Relaxed structures: FeCoNi2

A uniaxial stress strained FeCoNi2 along [001]. Positive strain is tensile. Indices refer to the conventional cell of the ordered crystal (Pmm2). The atoms and the rest of the lattice relaxed, so that the only stress is the imposed one.

FeCoNi2 (Pmm2), spin-polarized, relaxed in optB86b-vdW (VASP):
{"group": "Pmm2", "cell": {"a": 2.469, "b": 3.498, "c": 5.001}, "sites": [["Co", "1a", 0, 0, 0.5071], ["Fe", "1d", 0.5, 0.5, 0.2477], ["Ni", "1a", 0, 0, 0.9984], ["Ni", "1d", 0.5, 0.5, 0.7469]]}

FeCoNi2 (Pmm2), spin-polarized, relaxed in LDA (SIESTA):
{"group": "Pmm2", "cell": {"a": 2.416, "b": 3.444, "c": 4.899}, "sites": [["Co", "1a", 0, 0, 0.5058], ["Fe", "1d", 0.5, 0.5, 0.2481], ["Ni", "1a", 0, 0, 0.9989], ["Ni", "1d", 0.5, 0.5, 0.7472]]}

FeCoNi2 (Pmm2), -1% uniaxial strain along [001], spin-polarized, relaxed in PBE (Quantum ESPRESSO):
{"group": "Pmm2", "cell": {"a": 2.499, "b": 3.543, "c": 5.026}, "sites": [["Co", "1a", 0, 0, 0.5084], ["Fe", "1d", 0.5, 0.5, 0.2469], ["Ni", "1a", 0, 0, 0.9983], ["Ni", "1d", 0.5, 0.5, 0.7464]]}

FeCoNi2 (Pmm2), -1% uniaxial strain along [001], spin-polarized, relaxed in optB86b-vdW (VASP):
{"group": "Pmm2", "cell": {"a": 2.466, "b": 3.522, "c": 4.951}, "sites": [["Co", "1a", 0, 0, 0.5069], ["Fe", "1d", 0.5, 0.5, 0.2476], ["Ni", "1a", 0, 0, 0.9985], ["Ni", "1d", 0.5, 0.5, 0.7471]]}

FeCoNi2 (Pmm2), -1% uniaxial strain along [001], spin-polarized, relaxed in LDA (SIESTA):
{"group": "Pmm2", "cell": {"a": 2.414, "b": 3.468, "c": 4.849}, "sites": [["Co", "1a", 0, 0, 0.5056], ["Fe", "1d", 0.5, 0.5, 0.248], ["Ni", "1a", 0, 0, 0.999], ["Ni", "1d", 0.5, 0.5, 0.7474]]}

FeCoNi2 (Pmm2), -0.5% uniaxial strain along [001], spin-polarized, relaxed in PBE (Quantum ESPRESSO):
{"group": "Pmm2", "cell": {"a": 2.501, "b": 3.53, "c": 5.051}, "sites": [["Co", "1a", 0, 0, 0.5085], ["Fe", "1d", 0.5, 0.5, 0.247], ["Ni", "1a", 0, 0, 0.9982], ["Ni", "1d", 0.5, 0.5, 0.7463]]}

FeCoNi2 (Pmm2), -0.5% uniaxial strain along [001], spin-polarized, relaxed in optB86b-vdW (VASP):
{"group": "Pmm2", "cell": {"a": 2.468, "b": 3.51, "c": 4.976}, "sites": [["Co", "1a", 0, 0, 0.507], ["Fe", "1d", 0.5, 0.5, 0.2476], ["Ni", "1a", 0, 0, 0.9984], ["Ni", "1d", 0.5, 0.5, 0.747]]}

FeCoNi2 (Pmm2), -0.5% uniaxial strain along [001], spin-polarized, relaxed in LDA (SIESTA):
{"group": "Pmm2", "cell": {"a": 2.415, "b": 3.456, "c": 4.873}, "sites": [["Co", "1a", 0, 0, 0.5058], ["Fe", "1d", 0.5, 0.5, 0.2481], ["Ni", "1a", 0, 0, 0.9989], ["Ni", "1d", 0.5, 0.5, 0.7471]]}

FeCoNi2 (Pmm2), +0.5% uniaxial strain along [001], spin-polarized, relaxed in PBE (Quantum ESPRESSO):
{"group": "Pmm2", "cell": {"a": 2.504, "b": 3.505, "c": 5.102}, "sites": [["Co", "1a", 0, 0, 0.5086], ["Fe", "1d", 0.5, 0.5, 0.2471], ["Ni", "1a", 0, 0, 0.9981], ["Ni", "1d", 0.5, 0.5, 0.7462]]}

FeCoNi2 (Pmm2), +0.5% uniaxial strain along [001], spin-polarized, relaxed in optB86b-vdW (VASP):
{"group": "Pmm2", "cell": {"a": 2.471, "b": 3.485, "c": 5.026}, "sites": [["Co", "1a", 0, 0, 0.5072], ["Fe", "1d", 0.5, 0.5, 0.2477], ["Ni", "1a", 0, 0, 0.9983], ["Ni", "1d", 0.5, 0.5, 0.7468]]}

FeCoNi2 (Pmm2), +0.5% uniaxial strain along [001], spin-polarized, relaxed in LDA (SIESTA):
{"group": "Pmm2", "cell": {"a": 2.417, "b": 3.433, "c": 4.922}, "sites": [["Co", "1a", 0, 0, 0.5059], ["Fe", "1d", 0.5, 0.5, 0.2482], ["Ni", "1a", 0, 0, 0.9988], ["Ni", "1d", 0.5, 0.5, 0.7471]]}

FeCoNi2 (Pmm2), +1% uniaxial strain along [001], spin-polarized, relaxed in PBE (Quantum ESPRESSO):
{"group": "Pmm2", "cell": {"a": 2.506, "b": 3.492, "c": 5.127}, "sites": [["Co", "1a", 0, 0, 0.5087], ["Fe", "1d", 0.5, 0.5, 0.2472], ["Ni", "1a", 0, 0, 0.998], ["Ni", "1d", 0.5, 0.5, 0.7461]]}

FeCoNi2 (Pmm2), +1% uniaxial strain along [001], spin-polarized, relaxed in optB86b-vdW (VASP):
{"group": "Pmm2", "cell": {"a": 2.473, "b": 3.473, "c": 5.051}, "sites": [["Co", "1a", 0, 0, 0.5073], ["Fe", "1d", 0.5, 0.5, 0.2478], ["Ni", "1a", 0, 0, 0.9983], ["Ni", "1d", 0.5, 0.5, 0.7466]]}

FeCoNi2 (Pmm2), +1% uniaxial strain along [001], spin-polarized, relaxed in LDA (SIESTA):
{"group": "Pmm2", "cell": {"a": 2.419, "b": 3.421, "c": 4.947}, "sites": [["Co", "1a", 0, 0, 0.506], ["Fe", "1d", 0.5, 0.5, 0.2483], ["Ni", "1a", 0, 0, 0.9987], ["Ni", "1d", 0.5, 0.5, 0.747]]}

FeCoNi2 (Pmm2), +1% uniaxial strain along [001], other dimensions held, spin-polarized, relaxed in PBE (Quantum ESPRESSO):
{"group": "Pmm2", "cell": {"a": 2.502, "b": 3.518, "c": 5.127}, "sites": [["Co", "1a", 0, 0, 0.5089], ["Fe", "1d", 0.5, 0.5, 0.2471], ["Ni", "1a", 0, 0, 0.998], ["Ni", "1d", 0.5, 0.5, 0.7461]]}

FeCoNi2 (Pmm2), +1% uniaxial strain along [001], other dimensions held, spin-polarized, relaxed in optB86b-vdW (VASP):
{"group": "Pmm2", "cell": {"a": 2.469, "b": 3.498, "c": 5.051}, "sites": [["Co", "1a", 0, 0, 0.5074], ["Fe", "1d", 0.5, 0.5, 0.2476], ["Ni", "1a", 0, 0, 0.9983], ["Ni", "1d", 0.5, 0.5, 0.7466]]}

FeCoNi2 (Pmm2), +1% uniaxial strain along [001], other dimensions held, spin-polarized, relaxed in LDA (SIESTA):
{"group": "Pmm2", "cell": {"a": 2.416, "b": 3.444, "c": 4.947}, "sites": [["Co", "1a", 0, 0, 0.5061], ["Fe", "1d", 0.5, 0.5, 0.2482], ["Ni", "1a", 0, 0, 0.9987], ["Ni", "1d", 0.5, 0.5, 0.747]]}
